Relaxed structures: Sn3GeO8

In Sn3GeO8, one Sn atom in 6 (site 2 of 3) was replaced by Ti, In or Sb. All runs used one cell of 24 atoms, in which the atoms and the lattice relaxed.

Sn3GeO8 (P2), relaxed in LAK (VASP):
{"group": "P2", "cell": {"a": 4.66, "b": 5.678, "c": 5.167, "beta": 91.21}, "sites": [["Ge", "1b", 0, 0.3397, 0.5], ["O", "2e", 0.2211, 0.387, 0.1926], ["O", "2e", 0.2249, 0.5967, 0.6652], ["O", "2e", 0.2525, 0.121, 0.6602], ["O", "2e", 0.2774, 0.8915, 0.1636], ["Sn", "1a", 0, 0.6579, 0], ["Sn", "1c", 0.5, 0.175, 0], ["Sn", "1d", 0.5, 0.8351, 0.5]]}

Sn3GeO8 (P2), relaxed in LDA (CP2K):
{"group": "P2", "cell": {"a": 4.574, "b": 5.591, "c": 5.077, "beta": 91.22}, "sites": [["Ge", "1d", 0.5, 0.3373, 0.5], ["O", "2e", 0.2249, 0.8943, 0.8342], ["O", "2e", 0.2496, 0.1176, 0.3378], ["O", "2e", 0.2729, 0.5941, 0.3324], ["O", "2e", 0.276, 0.3905, 0.8064], ["Sn", "1a", 0, 0.177, 0], ["Sn", "1b", 0, 0.8318, 0.5], ["Sn", "1c", 0.5, 0.661, 0]]}

Ti substituting for Sn (site 2 of 3) in Sn3GeO8 (P2), 1 in 6, relaxed in PBEsol (VASP):
24
Lattice="-4.5675 0 5.0299 4.6951 0 5.1445 -4.6313 5.6155 -0.0573" pbc="T T T"
Sn -2.3 1.92 1.243
Sn -4.612 4.609 1.198
O 1.087 0.663 2.059
O -3.329 3.425 2.25
O -5.741 4.963 2.918
O -1.216 2.284 2.953
Sn 0.048 0.929 3.815
Ge -2.249 3.708 3.83
O -8.051 4.951 4.516
O -3.426 4.963 4.598
O -3.263 2.26 4.699
O 1.311 2.284 4.678
O -5.837 3.425 5.267
O -1.243 3.394 5.399
O 3.646 0.586 5.557
O -0.992 0.663 5.572
Ti -2.236 1.875 6.33
Sn -4.555 4.609 6.318
O 1.145 0.586 7.218
O -3.229 3.394 7.261
O -1.208 2.26 7.961
O -5.684 4.951 8.03
Ge -2.223 3.708 8.831
Sn 0.112 0.975 8.903

Ti substituting for Sn (site 2 of 3) in Sn3GeO8 (P2), 1 in 6, relaxed in LDA (CP2K):
24
Lattice="-4.501 0 4.9775 4.6147 0 5.08 -4.5578 5.5603 -0.0512" pbc="T T T"
Sn -2.265 1.891 1.232
Sn -4.543 4.562 1.192
O 1.064 0.653 2.044
O -3.282 3.386 2.219
O -1.203 2.26 2.919
O -5.656 4.915 2.889
Sn 0.043 0.931 3.772
Ge -2.219 3.678 3.785
O -7.926 4.903 4.482
O -3.222 2.241 4.644
O 1.289 2.26 4.624
O -3.375 4.915 4.552
O -5.749 3.386 5.222
O -1.225 3.36 5.337
O 3.58 0.581 5.483
O -0.979 0.653 5.499
Sn -4.488 4.562 6.249
Ti -2.208 1.855 6.26
O 1.12 0.581 7.14
O -3.191 3.36 7.183
O -1.193 2.241 7.876
O -5.605 4.903 7.936
Ge -2.197 3.678 8.735
Sn 0.099 0.968 8.8

In substituting for Sn (site 2 of 3) in Sn3GeO8 (P2), 1 in 6, spin-polarized, relaxed in PBEsol (VASP):
24
Lattice="-4.5909 0 5.1515 4.6735 0 5.227 -4.6322 5.7006 -0.0377" pbc="T T T"
Sn -2.306 1.962 1.278
Sn -4.642 4.71 1.259
O 1.011 0.559 2.192
O -3.328 3.492 2.253
O -1.24 2.308 3.026
O -5.786 5.002 3.011
Sn 0.031 0.92 3.892
Ge -2.272 3.759 3.876
O -3.333 2.335 4.658
O -8.071 5.035 4.669
O -3.417 5.002 4.697
O 1.302 2.308 4.758
O -1.211 3.508 5.436
O -5.874 3.492 5.455
O -0.949 0.559 5.592
O 3.633 0.627 5.66
Sn -4.561 4.71 6.449
In -2.265 1.91 6.468
O 1.103 0.627 7.35
O -3.318 3.508 7.499
O -5.723 5.035 8.191
O -1.196 2.335 8.277
Sn 0.072 0.948 9.081
Ge -2.257 3.759 9.059

Sb substituting for Sn (site 2 of 3) in Sn3GeO8 (P2), 1 in 6, relaxed in PBEsol (VASP):
24
Lattice="-4.6135 0 5.1082 4.7489 0 5.2304 -4.6812 5.6873 -0.0611" pbc="T T T"
Sn -4.66 4.686 1.24
Sn -2.324 1.932 1.262
O 1.106 0.635 2.139
O -3.356 3.469 2.257
O -1.248 2.307 3.001
O -5.799 5.014 2.978
Ge -2.294 3.77 3.823
Sn 0.051 0.956 3.877
O -8.145 5.005 4.602
O -3.331 2.292 4.729
O -3.462 5.014 4.654
O 1.349 2.307 4.753
O -5.905 3.469 5.374
O -1.242 3.461 5.461
O -1.004 0.635 5.615
O 3.711 0.597 5.668
Sb -2.256 1.97 6.431
Sn -4.601 4.686 6.392
O 1.14 0.597 7.317
O -3.27 3.461 7.401
O -1.181 2.292 8.133
O -5.729 5.005 8.138
Sn 0.119 0.921 9.046
Ge -2.218 3.77 9.039

Sb substituting for Sn (site 2 of 3) in Sn3GeO8 (P2), 1 in 6, relaxed in LAK (VASP):
24
Lattice="-4.6286 0 5.1363 4.7591 0 5.2543 -4.6938 5.7096 -0.059" pbc="T T T"
Sn -4.673 4.71 1.245
Sn -2.331 1.949 1.269
O 1.104 0.657 2.142
O -3.356 3.497 2.266
O -1.262 2.304 3.025
O -5.807 5.019 2.999
Ge -2.301 3.78 3.849
Sn 0.049 0.954 3.896
O -8.178 5.01 4.619
O -3.483 5.019 4.676
O -3.33 2.285 4.756
O 1.36 2.304 4.768
O -5.933 3.497 5.409
O -1.26 3.479 5.503
O 3.726 0.615 5.698
O -1.006 0.657 5.651
Sn -4.617 4.71 6.43
Sb -2.265 1.979 6.465
O 1.131 0.615 7.349
O -3.271 3.479 7.427
O -1.2 2.285 8.173
O -5.74 5.01 8.192
Sn 0.114 0.923 9.092
Ge -2.229 3.78 9.08

Sb substituting for Sn (site 2 of 3) in Sn3GeO8 (P2), 1 in 6, relaxed in LDA (CP2K):
24
Lattice="-4.557 0 5.0747 4.658 0 5.1665 -4.6075 5.6348 -0.0459" pbc="T T T"
Sn -4.605 4.638 1.245
Sn -2.291 1.905 1.257
O 1.052 0.587 2.152
O -3.312 3.434 2.227
O -1.237 2.287 2.971
O -5.731 4.965 2.963
Sn 0.038 0.957 3.84
Ge -2.272 3.748 3.782
O -8.027 4.97 4.602
O -3.408 4.965 4.626
O -3.309 2.29 4.652
O 1.312 2.287 4.709
O -5.827 3.434 5.362
O -1.222 3.439 5.389
O -0.976 0.587 5.529
O 3.635 0.598 5.596
Sn -4.534 4.638 6.344
Sb -2.241 1.927 6.378
O 1.098 0.598 7.252
O -3.26 3.439 7.367
O -1.172 2.29 8.104
O -5.67 4.97 8.062
Sn 0.088 0.917 8.961
Ge -2.209 3.748 8.974
